Relaxed structures: MgZn3S4

In MgZn3S4, every S atom was replaced by Se or Te. Each began in the structure of MgZn3S4, and the atoms and the lattice relaxed within its symmetry.

MgZn3S4 (P-43m), relaxed in LDA (our DFT code):
{"group": "P-43m", "cell": {"a": 5.37}, "sites": [["Mg", "1a", 0, 0, 0], ["S", "4e", 0.2573, 0.2573, 0.2573], ["Zn", "3c", 0, 0.5, 0.5]]}

MgZn3S4 (P-43m), relaxed in vdW-DF3-opt2 (Quantum ESPRESSO):
{"group": "P-43m", "cell": {"a": 5.457}, "sites": [["Mg", "1a", 0, 0, 0], ["S", "4e", 0.256, 0.256, 0.256], ["Zn", "3c", 0, 0.5, 0.5]]}

MgZn3S4 (P-43m), relaxed in r2SCAN+D4 (our DFT code):
{"group": "P-43m", "cell": {"a": 5.438}, "sites": [["Mg", "1a", 0, 0, 0], ["S", "4e", 0.2562, 0.2562, 0.2562], ["Zn", "3c", 0, 0.5, 0.5]]}

MgZn3S4 (P-43m), relaxed in HISS+SOC (our DFT code):
{"group": "P-43m", "cell": {"a": 5.455}, "sites": [["Mg", "1a", 0, 0, 0], ["S", "4e", 0.256, 0.256, 0.256], ["Zn", "3c", 0, 0.5, 0.5]]}

MgZn3S4 (P-43m), relaxed in WC (SIESTA):
{"group": "P-43m", "cell": {"a": 5.471}, "sites": [["Mg", "1a", 0, 0, 0], ["S", "4e", 0.2567, 0.2567, 0.2567], ["Zn", "3c", 0, 0.5, 0.5]]}

MgZn3Se4 (P-43m), relaxed in vdW-DF3-opt2 (Quantum ESPRESSO):
{"group": "P-43m", "cell": {"a": 5.744}, "sites": [["Mg", "1a", 0, 0, 0], ["Se", "4e", 0.256, 0.256, 0.256], ["Zn", "3c", 0, 0.5, 0.5]]}

MgZn3Se4 (P-43m), relaxed in r2SCAN+D4 (our DFT code):
{"group": "P-43m", "cell": {"a": 5.716}, "sites": [["Mg", "1a", 0, 0, 0], ["Se", "4e", 0.2562, 0.2562, 0.2562], ["Zn", "3c", 0, 0.5, 0.5]]}

MgZn3Se4 (P-43m), relaxed in HISS+SOC (our DFT code):
{"group": "P-43m", "cell": {"a": 5.732}, "sites": [["Mg", "1a", 0, 0, 0], ["Se", "4e", 0.2561, 0.2561, 0.2561], ["Zn", "3c", 0, 0.5, 0.5]]}

MgZn3Se4 (P-43m), relaxed in WC (SIESTA):
{"group": "P-43m", "cell": {"a": 5.766}, "sites": [["Mg", "1a", 0, 0, 0], ["Se", "4e", 0.2563, 0.2563, 0.2563], ["Zn", "3c", 0, 0.5, 0.5]]}

MgZn3Te4 (P-43m), relaxed in vdW-DF3-opt2 (Quantum ESPRESSO):
{"group": "P-43m", "cell": {"a": 6.204}, "sites": [["Mg", "1a", 0, 0, 0], ["Te", "4e", 0.2568, 0.2568, 0.2568], ["Zn", "3c", 0, 0.5, 0.5]]}

MgZn3Te4 (P-43m), relaxed in r2SCAN+D4 (our DFT code):
{"group": "P-43m", "cell": {"a": 6.179}, "sites": [["Mg", "1a", 0, 0, 0], ["Te", "4e", 0.257, 0.257, 0.257], ["Zn", "3c", 0, 0.5, 0.5]]}

MgZn3Te4 (P-43m), relaxed in HISS+SOC (our DFT code):
{"group": "P-43m", "cell": {"a": 6.197}, "sites": [["Mg", "1a", 0, 0, 0], ["Te", "4e", 0.257, 0.257, 0.257], ["Zn", "3c", 0, 0.5, 0.5]]}

MgZn3Te4 (P-43m), relaxed in WC (SIESTA):
{"group": "P-43m", "cell": {"a": 6.224}, "sites": [["Mg", "1a", 0, 0, 0], ["Te", "4e", 0.2572, 0.2572, 0.2572], ["Zn", "3c", 0, 0.5, 0.5]]}

MgZn3Se4 (P-43m), held on the lattice of MgZn3S4, relaxed in r2SCAN (our DFT code):
{"group": "P-43m", "cell": {"a": 5.458}, "sites": [["Mg", "1a", 0, 0, 0], ["Se", "4e", 0.2556, 0.2556, 0.2556], ["Zn", "3c", 0, 0.5, 0.5]]}

MgZn3Se4 (P-43m), held on the lattice of MgZn3S4, relaxed in PBEsol (VASP):
{"group": "P-43m", "cell": {"a": 5.431}, "sites": [["Mg", "1a", 0, 0, 0], ["Se", "4e", 0.2561, 0.2561, 0.2561], ["Zn", "3c", 0, 0.5, 0.5]]}

MgZn3Se4 (P-43m), held on the lattice of MgZn3S4, relaxed in vdW-DF3-opt2 (Quantum ESPRESSO):
{"group": "P-43m", "cell": {"a": 5.457}, "sites": [["Mg", "1a", 0, 0, 0], ["Se", "4e", 0.2554, 0.2554, 0.2554], ["Zn", "3c", 0, 0.5, 0.5]]}

MgZn3Se4 (P-43m), held on the lattice of MgZn3S4, relaxed in r2SCAN+D4 (our DFT code):
{"group": "P-43m", "cell": {"a": 5.438}, "sites": [["Mg", "1a", 0, 0, 0], ["Se", "4e", 0.2555, 0.2555, 0.2555], ["Zn", "3c", 0, 0.5, 0.5]]}

MgZn3Se4 (P-43m), held on the lattice of MgZn3S4, relaxed in HSE06 (VASP):
{"group": "P-43m", "cell": {"a": 5.483}, "sites": [["Mg", "1a", 0, 0, 0], ["Se", "4e", 0.255, 0.255, 0.255], ["Zn", "3c", 0, 0.5, 0.5]]}

MgZn3Se4 (P-43m), held on the lattice of MgZn3S4, relaxed in HISS+SOC (our DFT code):
{"group": "P-43m", "cell": {"a": 5.455}, "sites": [["Mg", "1a", 0, 0, 0], ["Se", "4e", 0.2554, 0.2554, 0.2554], ["Zn", "3c", 0, 0.5, 0.5]]}

MgZn3Se4 (P-43m), held on the lattice of MgZn3S4, relaxed in WC (SIESTA):
{"group": "P-43m", "cell": {"a": 5.471}, "sites": [["Mg", "1a", 0, 0, 0], ["Se", "4e", 0.2554, 0.2554, 0.2554], ["Zn", "3c", 0, 0.5, 0.5]]}
